Relaxed structures: Pb4CdSe5

In Pb4CdSe5, every Cd atom was replaced by Zn, Sn or Hg. Each began in the structure of Pb4CdSe5, and the atoms and the lattice relaxed within its symmetry.

Pb4CdSe5 (R-3m), relaxed in HSE06 (VASP):
{"group": "R-3m", "cell": {"a": 4.292, "c": 52.54}, "sites": [["Cd", "3a", 0, 0, 0], ["Pb", "6c", 0, 0, 0.2011], ["Pb", "6c", 0, 0, 0.3968], ["Se", "3b", 0, 0, 0.5], ["Se", "6c", 0, 0, 0.0979], ["Se", "6c", 0, 0, 0.3046]]}

Pb4CdSe5 (R-3m), relaxed in r2SCAN (VASP):
{"group": "R-3m", "cell": {"a": 4.299, "c": 52.656}, "sites": [["Cd", "3a", 0, 0, 0], ["Pb", "6c", 0, 0, 0.2011], ["Pb", "6c", 0, 0, 0.3968], ["Se", "3b", 0, 0, 0.5], ["Se", "6c", 0, 0, 0.0978], ["Se", "6c", 0, 0, 0.3047]]}

Pb4ZnSe5 (R-3m), held on the lattice of Pb4CdSe5, relaxed in HSE06 (VASP):
{"group": "R-3m", "cell": {"a": 4.292, "c": 52.541}, "sites": [["Pb", "6c", 0, 0, 0.2017], ["Pb", "6c", 0, 0, 0.395], ["Se", "3b", 0, 0, 0.5], ["Se", "6c", 0, 0, 0.0967], ["Se", "6c", 0, 0, 0.3074], ["Zn", "3a", 0, 0, 0]]}

Pb4ZnSe5 (R-3m), held on the lattice of Pb4CdSe5, relaxed in PBEsol (VASP):
{"group": "R-3m", "cell": {"a": 4.253, "c": 51.914}, "sites": [["Pb", "6c", 0, 0, 0.2018], ["Pb", "6c", 0, 0, 0.3948], ["Se", "3b", 0, 0, 0.5], ["Se", "6c", 0, 0, 0.0964], ["Se", "6c", 0, 0, 0.3078], ["Zn", "3a", 0, 0, 0]]}

Pb4ZnSe5 (R-3m), held on the lattice of Pb4CdSe5, relaxed in r2SCAN (VASP):
{"group": "R-3m", "cell": {"a": 4.299, "c": 52.652}, "sites": [["Pb", "6c", 0, 0, 0.2017], ["Pb", "6c", 0, 0, 0.3949], ["Se", "3b", 0, 0, 0.5], ["Se", "6c", 0, 0, 0.0966], ["Se", "6c", 0, 0, 0.3075], ["Zn", "3a", 0, 0, 0]]}
